Relaxed structures: AlBAs2

A uniaxial stress strained AlBAs2 along [100]. Positive strain is tensile. Indices refer to the conventional cell of the ordered crystal (P-4m2). On the cubic axes of the simpler crystal in which B and Al aren't told apart, [100] is of the type <110>. The atoms and the rest of the lattice relaxed, so that the only stress is the imposed one.

AlBAs2 (P-4m2), relaxed in PBE+D3(BJ) (VASP):
{"group": "P-4m2", "cell": {"a": 3.644, "c": 5.418}, "sites": [["Al", "1c", 0.5, 0.5, 0.5], ["As", "2g", 0, 0.5, 0.2115], ["B", "1a", 0, 0, 0]]}

AlBAs2 (P-4m2), relaxed in optB88-vdW (CP2K):
{"group": "P-4m2", "cell": {"a": 3.704, "c": 5.452}, "sites": [["Al", "1c", 0.5, 0.5, 0.5], ["As", "2g", 0, 0.5, 0.2143], ["B", "1a", 0, 0, 0]]}

AlBAs2 (P-4m2), -0.5% uniaxial strain along [100], relaxed in PBEsol (Quantum ESPRESSO):
{"group": "Pmm2", "cell": {"a": 3.629, "b": 3.648, "c": 5.431}, "sites": [["Al", "1d", 0.5, 0.5, 0.5004], ["As", "1b", 0, 0.5, 0.2107], ["As", "1c", 0.5, 0, 0.7888], ["B", "1a", 0, 0, 0.0001]]}

AlBAs2 (P-4m2), -0.5% uniaxial strain along [100], relaxed in PBE+D3(BJ) (VASP):
{"group": "Pmm2", "cell": {"a": 3.625, "b": 3.644, "c": 5.426}, "sites": [["Al", "1d", 0.5, 0.5, 0.5004], ["As", "1b", 0, 0.5, 0.2111], ["As", "1c", 0.5, 0, 0.7884], ["B", "1a", 0, 0, 0.0001]]}

AlBAs2 (P-4m2), -0.5% uniaxial strain along [100], relaxed in optB88-vdW (CP2K):
{"group": "Pmm2", "cell": {"a": 3.686, "b": 3.705, "c": 5.46}, "sites": [["Al", "1d", 0.5, 0.5, 0.5004], ["As", "1b", 0, 0.5, 0.214], ["As", "1c", 0.5, 0, 0.7856], ["B", "1a", 0, 0, 0]]}

AlBAs2 (P-4m2), +0.5% uniaxial strain along [100], relaxed in PBEsol (Quantum ESPRESSO):
{"group": "Pmm2", "cell": {"a": 3.647, "b": 3.666, "c": 5.414}, "sites": [["Al", "1d", 0.5, 0.5, 0.5004], ["As", "1b", 0, 0.5, 0.2109], ["As", "1c", 0.5, 0, 0.7886], ["B", "1a", 0, 0, 0.0001]]}

AlBAs2 (P-4m2), +0.5% uniaxial strain along [100], relaxed in PBE+D3(BJ) (VASP):
{"group": "Pmm2", "cell": {"a": 3.643, "b": 3.662, "c": 5.409}, "sites": [["Al", "1d", 0.5, 0.5, 0.5004], ["As", "1b", 0, 0.5, 0.2114], ["As", "1c", 0.5, 0, 0.7882], ["B", "1a", 0, 0, 0.0001]]}

AlBAs2 (P-4m2), +0.5% uniaxial strain along [100], relaxed in optB88-vdW (CP2K):
{"group": "Pmm2", "cell": {"a": 3.703, "b": 3.723, "c": 5.444}, "sites": [["Al", "1d", 0.5, 0.5, 0.5004], ["As", "1b", 0, 0.5, 0.2142], ["As", "1c", 0.5, 0, 0.7853], ["B", "1a", 0, 0, 0]]}

AlBAs2 (P-4m2), +1% uniaxial strain along [100], relaxed in PBEsol (Quantum ESPRESSO):
{"group": "Pmm2", "cell": {"a": 3.646, "b": 3.684, "c": 5.405}, "sites": [["Al", "1d", 0.5, 0.5, 0.5008], ["As", "1b", 0, 0.5, 0.2108], ["As", "1c", 0.5, 0, 0.7883], ["B", "1a", 0, 0, 0.0002]]}

AlBAs2 (P-4m2), +1% uniaxial strain along [100], relaxed in PBE+D3(BJ) (VASP):
{"group": "Pmm2", "cell": {"a": 3.643, "b": 3.68, "c": 5.4}, "sites": [["Al", "1d", 0.5, 0.5, 0.5008], ["As", "1b", 0, 0.5, 0.2112], ["As", "1c", 0.5, 0, 0.7878], ["B", "1a", 0, 0, 0.0002]]}

AlBAs2 (P-4m2), +1% uniaxial strain along [100], relaxed in optB88-vdW (CP2K):
{"group": "Pmm2", "cell": {"a": 3.703, "b": 3.741, "c": 5.436}, "sites": [["Al", "1d", 0.5, 0.5, 0.5008], ["As", "1b", 0, 0.5, 0.2142], ["As", "1c", 0.5, 0, 0.785], ["B", "1a", 0, 0, 0]]}

AlBAs2 (P-4m2), +1% uniaxial strain along [100], other dimensions held, relaxed in PBEsol (Quantum ESPRESSO):
{"group": "Pmm2", "cell": {"a": 3.647, "b": 3.684, "c": 5.422}, "sites": [["Al", "1d", 0.5, 0.5, 0.5007], ["As", "1b", 0, 0.5, 0.2108], ["As", "1c", 0.5, 0, 0.7883], ["B", "1a", 0, 0, 0.0002]]}

AlBAs2 (P-4m2), +1% uniaxial strain along [100], other dimensions held, relaxed in PBE+D3(BJ) (VASP):
{"group": "Pmm2", "cell": {"a": 3.644, "b": 3.68, "c": 5.418}, "sites": [["Al", "1d", 0.5, 0.5, 0.5008], ["As", "1b", 0, 0.5, 0.2113], ["As", "1c", 0.5, 0, 0.7878], ["B", "1a", 0, 0, 0.0001]]}

AlBAs2 (P-4m2), +1% uniaxial strain along [100], other dimensions held, relaxed in optB88-vdW (CP2K):
{"group": "Pmm2", "cell": {"a": 3.704, "b": 3.741, "c": 5.452}, "sites": [["Al", "1d", 0.5, 0.5, 0.5007], ["As", "1b", 0, 0.5, 0.2142], ["As", "1c", 0.5, 0, 0.7851], ["B", "1a", 0, 0, 0]]}
